Relaxed structures from a DFT study of Cr on Ge's site in GeO2 (P3121)

They can include metastable forms and reference structures, such as a clean host or a free molecule. Learned potentials proposed many of the starting structures, and made any amorphous part.

A periodic cell (CrGe23O48, charge -1, net moment 3 μB), relaxed in DD-RSH-CAM:
72
Lattice="-4.9875 -8.6387 0 -9.9751 0 0 0 0 -11.3487" pbc="T T T"
Ge -11.104 -2.041 -11.303
O -4.266 -4.61 -10.899
O -6.782 -0.357 -10.898
O -9.218 -4.805 -10.764
O -1.709 -0.515 -10.774
O -13.767 -7.154 -10.095
O -8.667 -7.375 -10.023
O -11.199 -3.124 -9.973
O -6.212 -2.939 -10.007
Cr -12.86 -8.624 -9.45
Ge -7.664 -8.638 -9.457
Ge -5.21 -4.23 -9.513
Ge -10.2 -4.406 -9.402
O -11.193 -5.702 -8.901
O -6.206 -5.515 -8.941
O -3.676 -1.264 -8.889
O -8.754 -1.477 -8.834
O -4.227 -3.834 -8.151
O -6.691 -8.123 -8.143
O -11.757 -8.282 -8
O -9.252 -4.017 -8.022
Ge -11.128 -6.787 -7.553
Ge -6.107 -6.599 -7.613
Ge -3.627 -2.347 -7.56
Ge -8.624 -2.491 -7.514
O -9.5 -6.943 -7.001
O -4.514 -6.849 -7.039
O -2.028 -2.586 -6.993
O -7.018 -2.721 -6.937
O -7.007 -6.044 -6.257
O -11.98 -6.066 -6.221
O -4.526 -1.746 -6.226
O -9.479 -1.871 -6.14
Ge -13.588 -6.283 -5.689
Ge -8.607 -6.295 -5.697
Ge -6.134 -1.982 -5.676
Ge -11.103 -2.011 -5.646
O -9.189 -4.792 -5.115
O -4.219 -4.782 -5.119
O -6.734 -0.481 -5.108
O -1.715 -0.491 -5.112
O -13.707 -7.38 -4.367
O -8.664 -7.366 -4.349
O -11.215 -3.082 -4.308
O -6.175 -3.011 -4.299
Ge -10.172 -4.338 -3.785
Ge -5.189 -4.305 -3.782
Ge -7.715 -0.001 -3.783
Ge -2.69 -0.005 -3.784
O -11.161 -5.631 -3.271
O -6.239 -5.558 -3.265
O -8.717 -1.266 -3.206
O -3.679 -1.28 -3.221
O -11.732 -8.156 -2.453
O -6.707 -8.152 -2.455
O -9.207 -3.861 -2.445
O -4.213 -3.848 -2.447
Ge -11.127 -6.655 -1.891
Ge -6.125 -6.628 -1.927
Ge -8.605 -2.357 -1.877
Ge -3.635 -2.343 -1.865
O -4.497 -6.758 -1.44
O -9.521 -6.895 -1.337
O -7 -2.571 -1.337
O -2.035 -2.6 -1.304
O -7.021 -6.057 -0.576
O -12.013 -5.915 -0.632
O -4.528 -1.686 -0.566
O -9.514 -1.792 -0.535
Ge -3.649 -6.139 -0.065
Ge -8.619 -6.294 -0.005
Ge -6.154 -1.849 -0.002
